Relaxed structures: NaLaZr2O6

In NaLaZr2O6, every La atom was replaced by Sc, Nd, Lu or Bi. Each began in the structure of NaLaZr2O6, and the atoms and the lattice relaxed within its symmetry.

NaLaZr2O6 (Fm-3m), unstable to distortion according to a learned potential, relaxed in PBE (VASP):
{"group": "Fm-3m", "cell": {"a": 8.285}, "sites": [["La", "4a", 0, 0, 0], ["Na", "4b", 0, 0, 0.5], ["O", "24d", 0, 0.25, 0.25], ["Zr", "8c", 0.25, 0.25, 0.25]]}

NaLaZr2O6 (Fm-3m), unstable to distortion according to a learned potential, relaxed in AM05 (SIESTA):
{"group": "Fm-3m", "cell": {"a": 8.224}, "sites": [["La", "4a", 0, 0, 0], ["Na", "4b", 0, 0, 0.5], ["O", "24d", 0, 0.25, 0.25], ["Zr", "8c", 0.25, 0.25, 0.25]]}

NaBiZr2O6 (Fm-3m), unstable to distortion according to a learned potential, relaxed in AM05 (SIESTA):
{"group": "Fm-3m", "cell": {"a": 8.226}, "sites": [["Bi", "4a", 0, 0, 0], ["Na", "4b", 0, 0, 0.5], ["O", "24d", 0, 0.25, 0.25], ["Zr", "8c", 0.25, 0.25, 0.25]]}

NaLuZr2O6 (Fm-3m), held on the lattice of NaLaZr2O6, relaxed in PBE (VASP):
{"group": "Fm-3m", "cell": {"a": 8.285}, "sites": [["Lu", "4a", 0, 0, 0], ["Na", "4b", 0, 0, 0.5], ["O", "24d", 0, 0.25, 0.25], ["Zr", "8c", 0.25, 0.25, 0.25]]}
